Tetragonal CoFe2Pt from first principles

CoFe2Pt was built from RuFe2Pt (Pmmm; itself made from Fe3Pt by substitution) by replacing Ru by Co.

We optimised the atoms and lattice with plane-wave PBEsol in GPAW, keeping the symmetry. For comparison we relaxed it with the machine-learned potential SevenNet-l3i5.

Computing times, on virtual CPUs of a shared server
Method | k-points | One run
PBEsol (GPAW) | 9×9×5 | 2.1 min on 6 CPUs
SevenNet-l3i5 | n/a | under 1 s on 1 CPU
One run is the wall time to compute the 8-atom cell from scratch, at fixed geometry with those k-points, plus any analysis of its bands, orbitals and charges, which differs between methods.

The density of states is a broadened average over interpolated bands, and can be 20% or more from the value at the Fermi level itself. Bulk CoFe2Pt was computed with one antiparallel order, which can lower its symmetry. At its relaxed geometry under PBEsol, the parallel order ends about 45 meV per magnetic atom lower, so the moment, gap and stability given are not the ground state's.

Property | PBEsol | SevenNet-l3i5
Formation energy (eV/atom) | −0.045 | −0.193
Volume per atom (Å³) | 11.99 | 12.45
Bulk modulus (GPa) | n/a | 234
Density of states within 0.4 eV of E_F (states/eV per atom) | 1.15 | n/a

It has no band gap in PBEsol, and the states at the Fermi level are mainly Fe d and Co d.

At 0 K, SevenNet-l3i5 finds a vibration that is very soft or unstable.

data_CoFe2Pt
_symmetry_space_group_name_H-M 'P4/mmm'
_symmetry_Int_Tables_number 123
_cell_length_a 3.672
_cell_length_b 3.672
_cell_length_c 3.558
_cell_angle_alpha 90
_cell_angle_beta 90
_cell_angle_gamma 90
loop_
_atom_site_label
_atom_site_fract_x
_atom_site_fract_y
_atom_site_fract_z
Fe1 0 0.5 0
Co1 0 0 0.5
Pt1 0.5 0.5 0.5